Relaxed structures: Sr2Ni2Sn2N

Films of Sr2Ni2Sn2N with (010) faces were cut to different thicknesses. Each has the bulk's composition, and bare surfaces. Indices refer to the conventional cell of the ordered crystal (C2/m). The in-plane lattice was held at the bulk's, and all atoms relaxed.

Sr2Ni2Sn2N (C2/m), relaxed in PBEsol:
{"group": "C2/m", "cell": {"a": 11.23, "b": 4.163, "c": 7.515, "beta": 124.15}, "sites": [["N", "2a", 0, 0, 0], ["Ni", "4i", 0.1718, 0, 0.2353], ["Sn", "4i", 0.1767, 0, 0.587], ["Sr", "4i", 0.0614, 0.5, 0.8319]]}

Sr2Ni2Sn2N (C2/m), relaxed in r2SCAN+rVV10:
{"group": "C2/m", "cell": {"a": 11.395, "b": 4.174, "c": 7.52, "beta": 124.19}, "sites": [["N", "2a", 0, 0, 0], ["Ni", "4i", 0.1701, 0, 0.2344], ["Sn", "4i", 0.1804, 0, 0.5901], ["Sr", "4i", 0.061, 0.5, 0.8296]]}

The (010) surface of Sr2Ni2Sn2N (C2/m), 4.2 Å film, relaxed in r2SCAN:
14
Lattice="9.7012 0.1103 0 -0.9195 7.4827 0 0 0 15.0813" pbc="T T F"
Sn 6.222 0.683 6.279
Sr 0.813 1.934 6.311
Sr 7.969 5.659 6.311
Sn 2.56 6.91 6.279
Ni 5.918 2.962 7.269
Ni 2.863 4.631 7.269
N 4.391 3.797 7.456
N 0 0 7.625
Ni 8.174 0.945 7.812
Ni 0.608 6.648 7.812
Sr 3.578 1.863 8.771
Sn 7.87 3.224 8.802
Sn 0.912 4.369 8.802
Sr 5.204 5.73 8.771

The (010) surface of Sr2Ni2Sn2N (C2/m), 4.2 Å film, relaxed in PBEsol:
14
Lattice="9.373 0.0007 0 -0.9726 7.4524 0 0 0 15.0813" pbc="T T F"
Sn 6.068 0.619 6.196
Sn 2.332 6.834 6.196
Sr 0.667 1.916 6.382
Sr 7.734 5.537 6.382
Ni 5.739 2.923 7.143
Ni 2.661 4.53 7.143
N 4.2 3.727 7.267
N 0 0 7.815
Ni 7.834 0.805 7.938
Ni 0.566 6.649 7.938
Sr 3.534 1.811 8.7
Sr 4.867 5.643 8.7
Sn 7.505 3.108 8.885
Sn 0.895 4.345 8.885

The (010) surface of Sr2Ni2Sn2N (C2/m), 4.2 Å film, relaxed in r2SCAN+rVV10:
14
Lattice="9.4908 0.0643 0 -0.9348 7.4615 0 0 0 15.0813" pbc="T T F"
Sn 6.135 0.659 6.216
Sn 2.421 6.867 6.216
Sr 0.716 1.924 6.347
Sr 7.84 5.601 6.347
Ni 5.815 2.954 7.176
Ni 2.741 4.572 7.176
N 4.278 3.763 7.314
N 0 0 7.768
Ni 7.953 0.873 7.905
Ni 0.603 6.652 7.905
Sr 3.562 1.838 8.735
Sr 4.994 5.687 8.735
Sn 7.634 3.168 8.866
Sn 0.922 4.358 8.866

The (010) surface of Sr2Ni2Sn2N (C2/m), 6.2 Å film, relaxed in r2SCAN:
21
Lattice="9.7012 0.1103 0 -0.9195 7.4827 0 0 0 17.1627" pbc="T T F"
Sn 6.829 1 6.403
Sn 1.953 6.593 6.403
Sr 0.588 1.758 6.569
Ni 6.024 3.34 6.645
Ni 2.758 4.253 6.645
Sr 8.193 5.835 6.569
N 4.391 3.797 6.736
N 0 0 8.581
Ni 8.037 0.626 8.581
Sr 4.105 1.92 8.581
Sn 7.612 3.199 8.581
Sn 1.17 4.394 8.581
Sr 4.677 5.673 8.581
Ni 0.745 6.967 8.581
N 4.391 3.797 10.427
Ni 6.024 3.34 10.517
Ni 2.758 4.253 10.517
Sr 0.588 1.758 10.594
Sr 8.193 5.835 10.594
Sn 6.829 1 10.76
Sn 1.953 6.593 10.76

The (010) surface of Sr2Ni2Sn2N (C2/m), 6.2 Å film, relaxed in PBEsol:
21
Lattice="9.373 0.0007 0 -0.9726 7.4524 0 0 0 17.1627" pbc="T T F"
Sn 6.413 0.79 6.43
Sn 1.987 6.663 6.43
Sr 0.498 1.755 6.588
Ni 5.817 3.212 6.629
Ni 2.583 4.242 6.629
Sr 7.903 5.698 6.588
N 4.2 3.727 6.672
N 0 0 8.581
Ni 7.69 0.471 8.581
Sr 3.891 1.917 8.581
Sn 7.348 3.053 8.581
Sn 1.052 4.4 8.581
Sr 4.51 5.536 8.581
Ni 0.71 6.983 8.581
Ni 5.817 3.212 10.534
N 4.2 3.727 10.491
Ni 2.583 4.242 10.534
Sr 0.498 1.755 10.575
Sr 7.903 5.698 10.575
Sn 6.413 0.79 10.733
Sn 1.987 6.663 10.733

The (010) surface of Sr2Ni2Sn2N (C2/m), 6.2 Å film, relaxed in r2SCAN+rVV10:
21
Lattice="9.4908 0.0643 0 -0.9348 7.4615 0 0 0 17.1627" pbc="T T F"
Sn 6.587 0.891 6.407
Sn 1.969 6.635 6.407
Sr 0.538 1.765 6.555
Ni 5.902 3.275 6.632
Ni 2.654 4.25 6.632
Sr 8.018 5.761 6.555
N 4.278 3.763 6.708
N 0 0 8.581
Ni 7.821 0.558 8.581
Sr 3.977 1.91 8.581
Sn 7.449 3.134 8.581
Sn 1.107 4.392 8.581
Sr 4.579 5.616 8.581
Ni 0.735 6.968 8.581
Ni 5.902 3.275 10.53
N 4.278 3.763 10.455
Ni 2.654 4.25 10.53
Sr 0.538 1.765 10.608
Sr 8.018 5.761 10.608
Sn 6.587 0.891 10.756
Sn 1.969 6.635 10.756

The (010) surface of Sr2Ni2Sn2N (C2/m), 8.3 Å film, relaxed in r2SCAN:
28
Lattice="9.7012 0.1103 0 -0.9195 7.4827 0 0 0 19.244" pbc="T T F"
Sn 6.842 0.96 6.361
Sn 1.939 6.633 6.361
Sr 0.52 1.787 6.616
Ni 6.012 3.292 6.586
N 4.391 3.797 6.58
Ni 2.769 4.301 6.586
Sr 8.262 5.806 6.616
Sr 4.05 1.977 8.485
Sr 4.732 5.616 8.485
N 0 0 8.61
Ni 8.026 0.572 8.617
Sn 7.53 3.137 8.572
Sn 1.252 4.456 8.572
Ni 0.756 7.021 8.617
Ni 6.066 3.335 10.627
N 4.391 3.797 10.634
Ni 2.715 4.258 10.627
Sn 6.562 0.77 10.672
Sn 2.22 6.823 10.672
Sr 0.341 1.819 10.759
Sr 8.44 5.774 10.759
Sr 3.871 2.01 12.628
Sr 4.911 5.584 12.628
N 0 0 12.664
Ni 8.08 0.614 12.658
Ni 0.702 6.979 12.658
Sn 7.25 2.947 12.883
Sn 1.532 4.646 12.883

The (010) surface of Sr2Ni2Sn2N (C2/m), 8.3 Å film, relaxed in PBEsol:
28
Lattice="9.373 0.0007 0 -0.9726 7.4524 0 0 0 19.244" pbc="T T F"
Sn 6.356 0.724 6.408
Sn 2.044 6.729 6.408
Sr 0.428 1.776 6.599
Ni 5.798 3.162 6.6
N 4.2 3.727 6.579
Ni 2.602 4.291 6.6
Sr 7.972 5.677 6.599
N 0 0 8.54
Ni 7.693 0.454 8.59
Sr 3.848 1.975 8.552
Sn 7.296 3.031 8.578
Sn 1.105 4.423 8.578
Sr 4.553 5.478 8.552
Ni 0.708 6.999 8.59
Sn 6.278 0.697 10.666
Sr 0.353 1.752 10.692
Ni 5.881 3.273 10.654
N 4.2 3.727 10.704
Ni 2.52 4.18 10.654
Sr 8.048 5.701 10.692
Sn 2.123 6.756 10.666
Ni 7.775 0.566 12.644
Sr 3.772 1.951 12.645
Sr 4.628 5.503 12.645
Ni 0.626 6.888 12.644
N 0 0 12.665
Sn 7.217 3.004 12.836
Sn 1.183 4.45 12.836

The (010) surface of Sr2Ni2Sn2N (C2/m), 8.3 Å film, relaxed in r2SCAN+rVV10:
28
Lattice="9.4908 0.0643 0 -0.9348 7.4615 0 0 0 19.244" pbc="T T F"
Sn 6.56 0.826 6.37
Sn 1.996 6.7 6.37
Sr 0.466 1.786 6.579
Ni 5.885 3.221 6.575
N 4.278 3.763 6.578
Ni 2.671 4.305 6.575
Sr 8.09 5.739 6.579
Sr 3.931 1.97 8.518
Sr 4.625 5.556 8.518
N 0 0 8.574
Ni 7.814 0.523 8.602
Sn 7.373 3.088 8.563
Sn 1.183 4.438 8.563
Ni 0.742 7.003 8.602
Ni 5.955 3.304 10.642
Ni 2.601 4.221 10.642
Sn 6.395 0.739 10.681
Sr 0.347 1.793 10.726
N 4.278 3.763 10.67
Sr 8.209 5.733 10.726
Sn 2.161 6.786 10.681
N 0 0 12.666
Ni 7.884 0.606 12.669
Sr 3.812 1.976 12.665
Sr 4.744 5.549 12.665
Ni 0.672 6.92 12.669
Sn 7.209 3.001 12.874
Sn 1.347 4.525 12.874

The (010) surface of Sr2Ni2Sn2N (C2/m), 10.4 Å film, relaxed in r2SCAN:
35
Lattice="9.7012 0.1103 0 -0.9195 7.4827 0 0 0 21.3254" pbc="T T F"
Sn 6.796 0.923 6.392
Sn 1.986 6.67 6.392
Sr 0.521 1.782 6.602
Ni 6.009 3.283 6.601
Ni 2.773 4.31 6.601
Sr 8.261 5.811 6.602
N 4.391 3.797 6.659
N 0 0 8.544
Sr 4.059 1.983 8.537
Sr 4.723 5.61 8.537
Ni 8.024 0.589 8.614
Sn 7.534 3.163 8.57
Sn 1.248 4.43 8.57
Ni 0.758 7.004 8.614
Sn 6.576 0.797 10.663
Sr 0.392 1.756 10.663
Ni 6.065 3.357 10.663
N 4.391 3.797 10.663
Ni 2.717 4.236 10.663
Sr 8.389 5.837 10.663
Sn 2.206 6.796 10.663
Ni 8.024 0.589 12.711
Ni 0.758 7.004 12.711
N 0 0 12.781
Sr 4.059 1.983 12.789
Sn 7.534 3.163 12.756
Sn 1.248 4.43 12.756
Sr 4.723 5.61 12.789
Sr 0.521 1.782 14.723
Ni 6.009 3.283 14.725
N 4.391 3.797 14.666
Ni 2.773 4.31 14.725
Sr 8.261 5.811 14.723
Sn 6.796 0.923 14.934
Sn 1.986 6.67 14.934

The (010) surface of Sr2Ni2Sn2N (C2/m), 10.4 Å film, relaxed in PBEsol:
35
Lattice="9.373 0.0007 0 -0.9726 7.4524 0 0 0 21.3254" pbc="T T F"
Sn 6.385 0.737 6.418
Sn 2.015 6.716 6.418
Sr 0.45 1.767 6.6
Ni 5.803 3.169 6.608
N 4.2 3.727 6.622
Ni 2.597 4.284 6.608
Sr 7.951 5.686 6.6
N 0 0 8.524
Ni 7.696 0.471 8.609
Sr 3.864 1.969 8.557
Sn 7.31 3.053 8.579
Sn 1.09 4.4 8.579
Sr 4.536 5.485 8.557
Ni 0.704 6.982 8.609
Sn 6.262 0.697 10.663
Sr 0.37 1.714 10.663
Ni 5.869 3.277 10.663
N 4.2 3.727 10.663
Ni 2.531 4.176 10.663
Sr 8.031 5.739 10.663
Sn 2.138 6.756 10.663
Ni 7.696 0.471 12.717
Sn 7.31 3.053 12.746
Sn 1.09 4.4 12.746
Ni 0.704 6.982 12.717
N 0 0 12.801
Sr 3.864 1.969 12.768
Sr 4.536 5.485 12.768
Sr 0.45 1.767 14.725
Ni 5.803 3.169 14.717
N 4.2 3.727 14.703
Ni 2.597 4.284 14.717
Sr 7.951 5.686 14.725
Sn 6.385 0.737 14.907
Sn 2.015 6.716 14.907

The (010) surface of Sr2Ni2Sn2N (C2/m), 10.4 Å film, relaxed in r2SCAN+rVV10:
35
Lattice="9.4908 0.0643 0 -0.9348 7.4615 0 0 0 21.3254" pbc="T T F"
Sn 6.544 0.819 6.395
Sn 2.012 6.707 6.395
Sr 0.479 1.779 6.573
Ni 5.886 3.222 6.592
N 4.278 3.763 6.639
Ni 2.67 4.304 6.592
Sr 8.077 5.746 6.573
N 0 0 8.525
Sr 3.941 1.974 8.547
Sr 4.615 5.552 8.547
Ni 7.815 0.538 8.605
Sn 7.39 3.114 8.566
Sn 1.166 4.412 8.566
Ni 0.741 6.987 8.605
Sn 6.388 0.75 10.663
Sr 0.38 1.738 10.663
Ni 5.949 3.318 10.663
N 4.278 3.763 10.663
Ni 2.607 4.207 10.663
Sr 8.176 5.788 10.663
Sn 2.168 6.776 10.663
Ni 7.815 0.538 12.721
Ni 0.741 6.987 12.721
N 0 0 12.801
Sr 3.941 1.974 12.779
Sn 7.39 3.114 12.759
Sn 1.166 4.412 12.759
Sr 4.615 5.552 12.779
Ni 5.886 3.222 14.733
N 4.278 3.763 14.686
Ni 2.67 4.304 14.733
Sr 0.479 1.779 14.752
Sr 8.077 5.746 14.752
Sn 6.544 0.819 14.93
Sn 2.012 6.707 14.93
